Crystal record: HfVS2Se2 (Pm)

The starting structure is that of HfSe2 (P-3m1), with half of the Hf replaced by V and half of the Se replaced by S in one ordered arrangement.

Structure relaxed by r2SCAN+D3(BJ) in our DFT code. Also run on that structure: the hybrid HSE06+D3(BJ) (our DFT code) and vdW-DF2 (VASP). Relaxed separately: rVV10 (our DFT code).

Computing times, on virtual CPUs of a shared AMD EPYC server
Method | k-points | One run
r2SCAN+D3(BJ) (our DFT code) | 7×11×6 | 2.6 min on 2 CPUs
r2SCAN+D3(BJ) (GPAW) | 7×11×6 | not given
rVV10 (our DFT code) | 7×11×6 | 3.4 min on 1 CPU
vdW-DF2 (VASP) | 7×11×6 | not given
r2SCAN (our DFT code) | 7×11×6 | 1.9 min on 2 CPUs
HSE06+D3(BJ) (our DFT code) | 7×10×6 | 2.8 min on 12 CPUs
HISS (our DFT code) | 7×10×6 | 3.6 min on 12 CPUs
One run is the wall time to compute the 6-atom cell from scratch, at fixed geometry with those k-points, plus any analysis of its bands, orbitals and charges, which differs between methods.

r2SCAN+D3(BJ) tends to overstate a metal's moments. The formation energy's elemental references include the S8 molecule. HSE06+D3(BJ) tends to make a metal's bands too wide and its moments too large, so a GGA is often nearer to measurement. vdW-DF2 is the second nonlocal van der Waals functional, made for molecules. The density of states is a broadened average over interpolated bands, and can be 20% or more from the value at the Fermi level itself. Bulk HfVS2Se2 was computed with parallel spins. At its relaxed geometry under rVV10, the lower of two antiparallel starts ends about 55 meV per magnetic atom higher, and no other order was tried.

Formation energy (eV/atom): r2SCAN+D3(BJ) gives −1.294, rVV10 gives −1.101
Spin moment per atom (μB): r2SCAN+D3(BJ) gives 0.18, HSE06+D3(BJ) gives 0.19, rVV10 gives 0.18, vdW-DF2 gives 0.18
Volume per atom (Å³): r2SCAN+D3(BJ) gives 21.33, rVV10 gives 21.82
Density of states at E_F (states/eV per atom): r2SCAN+D3(BJ) gives 0.30, HSE06+D3(BJ) gives 0.23, rVV10 gives 0.46, vdW-DF2 gives 0.43

It has no band gap in r2SCAN+D3(BJ). It has none in HSE06+D3(BJ) or HISS either.

data_HfVS2Se2
_symmetry_space_group_name_H-M 'Pm'
_symmetry_Int_Tables_number 6
_cell_length_a 5.963
_cell_length_b 3.518
_cell_length_c 6.101
_cell_angle_alpha 90
_cell_angle_beta 90.14
_cell_angle_gamma 90
loop_
_atom_site_label
_atom_site_fract_x
_atom_site_fract_y
_atom_site_fract_z
S1 0.235 0.5 0.1496
S2 0.25 0 0.6791
V1 0.0115 0 0.0017
Se1 0.738 0 0.3243
Se2 0.7476 0.5 0.8454
Hf1 0.018 0.5 0.4999